Orthorhombic RuCo3NiSi10 from first principles

The starting structure is that of CoSi2 (Fm-3m), with 1/5 of the Co replaced by Ru and 1/5 of the Co replaced by Ni in one ordered arrangement.

The geometry is from r2SCAN (VASP, 450 eV cutoff) under symmetry constraints. Values from PBEsol (VASP) and the machine-learned potential SevenNet-l3i5 follow a separate relaxation.

Computing times, on virtual CPUs of a shared Intel Xeon server
Method | k-points | One run
r2SCAN (VASP) | 8×8×8 | not given
r2SCAN (GPAW) | 8×8×8 | 46 min on 8 CPUs
PBEsol (VASP) | 8×8×8 | not given
LAK (VASP) | 8×8×8 | not given
SevenNet-l3i5 | n/a | 1 s on 1 CPU
One run is the wall time to compute the 15-atom cell from scratch, at fixed geometry with those k-points, plus any analysis of its bands, orbitals and charges, which differs between methods.

The properties listed below are for a state with no moment on Co or Ni. The density of states is a broadened average over interpolated bands, and can be 20% or more from the value at the Fermi level itself.

data_RuCo3NiSi10
_symmetry_space_group_name_H-M 'Imm2'
_symmetry_Int_Tables_number 44
_cell_length_a 3.777
_cell_length_b 5.445
_cell_length_c 19.024
_cell_angle_alpha 90
_cell_angle_beta 90
_cell_angle_gamma 90
loop_
_atom_site_label
_atom_site_fract_x
_atom_site_fract_y
_atom_site_fract_z
Si1 0 0.2558 0.3023
Si2 0 0.2272 0.0975
Si3 0 0.2535 0.8995
Si4 0 0.2545 0.7052
Si5 0 0.255 0.4952
Co1 0 0 0.9961
Co2 0 0 0.8016
Co3 0 0 0.3978
Ni1 0 0 0.2033
Ru1 0 0 0.6017

Formation energy (eV/atom): r2SCAN gives −0.388, PBEsol gives −0.519, SevenNet-l3i5 gives −0.451
Volume per atom (Å³): r2SCAN gives 13.04, PBEsol gives 13.03, SevenNet-l3i5 gives 13.34
Bulk modulus (GPa): SevenNet-l3i5 gives 166
Density of states within 0.4 eV of E_F (states/eV per atom): r2SCAN gives 0.33, PBEsol gives 0.36

It has no band gap in r2SCAN, and the states at the Fermi level are mainly Co d and Si p. The tight-binding model GFN1-xTB disagrees on the volume per atom, giving 14.41 Å³.

At 0 K, SevenNet-l3i5 finds it unstable, with imaginary vibration in a supercell of 60 atoms (down to 48i cm⁻¹).